Relaxed structures: Cd3SeTe2

In Cd3SeTe2, every Cd atom was replaced by Mg, Zn or Hg. Each began in the structure of Cd3SeTe2, and the atoms and the lattice relaxed within its symmetry.

Cd3SeTe2 (Imm2), relaxed in TPSS (VASP):
{"group": "Imm2", "cell": {"a": 4.58, "b": 13.735, "c": 6.456}, "sites": [["Cd", "2b", 0, 0.5, 0.0192], ["Cd", "4d", 0, 0.1589, 0.9902], ["Se", "2a", 0, 0, 0.7471], ["Te", "4d", 0, 0.3346, 0.7516]]}

Mg3SeTe2 (Imm2), relaxed in r2SCAN (VASP):
{"group": "Imm2", "cell": {"a": 4.446, "b": 13.351, "c": 6.267}, "sites": [["Mg", "2b", 0, 0.5, 0.0259], ["Mg", "4d", 0, 0.1571, 0.9867], ["Se", "2a", 0, 0, 0.7466], ["Te", "4d", 0, 0.3353, 0.7521]]}

Mg3SeTe2 (Imm2), relaxed in TPSS (VASP):
{"group": "Imm2", "cell": {"a": 4.476, "b": 13.439, "c": 6.308}, "sites": [["Mg", "2b", 0, 0.5, 0.0259], ["Mg", "4d", 0, 0.157, 0.9868], ["Se", "2a", 0, 0, 0.7464], ["Te", "4d", 0, 0.3352, 0.7521]]}

Zn3SeTe2 (Imm2), relaxed in TPSS (VASP):
{"group": "Imm2", "cell": {"a": 4.232, "b": 12.68, "c": 5.957}, "sites": [["Se", "2a", 0, 0, 0.2525], ["Te", "4d", 0, 0.3346, 0.2486], ["Zn", "2b", 0, 0.5, 0.9792], ["Zn", "4d", 0, 0.158, 0.0106]]}

Hg3SeTe2 (Imm2), relaxed in TPSS (VASP):
{"group": "Imm2", "cell": {"a": 4.617, "b": 13.843, "c": 6.499}, "sites": [["Hg", "2b", 0, 0.5, 0.0146], ["Hg", "4d", 0, 0.1593, 0.9922], ["Se", "2a", 0, 0, 0.7477], ["Te", "4d", 0, 0.334, 0.7517]]}

Hg3SeTe2 (Imm2), held on the lattice of Cd3SeTe2, relaxed in TPSS (VASP):
{"group": "Imm2", "cell": {"a": 4.58, "b": 13.735, "c": 6.456}, "sites": [["Hg", "2b", 0, 0.5, 0.015], ["Hg", "4d", 0, 0.1593, 0.992], ["Se", "2a", 0, 0, 0.7474], ["Te", "4d", 0, 0.334, 0.7518]]}
